Relaxed structures: Ba2SnTiO6

Biaxial strain was applied to Ba2SnTiO6 in the (001) plane. Positive strain is tensile. The atoms and the rest of the lattice relaxed, so that the only stress is the imposed one.

Ba2SnTiO6 (Fm-3m), +2% biaxial strain in the (001) plane, relaxed in LDA (SIESTA):
{"group": "I4/mmm", "cell": {"a": 5.808, "c": 7.955}, "sites": [["Ba", "4d", 0, 0.5, 0.25], ["O", "4e", 0, 0, 0.2578], ["O", "8h", 0.2426, 0.2426, 0.5], ["Sn", "2a", 0, 0, 0], ["Ti", "2b", 0, 0, 0.5]]}
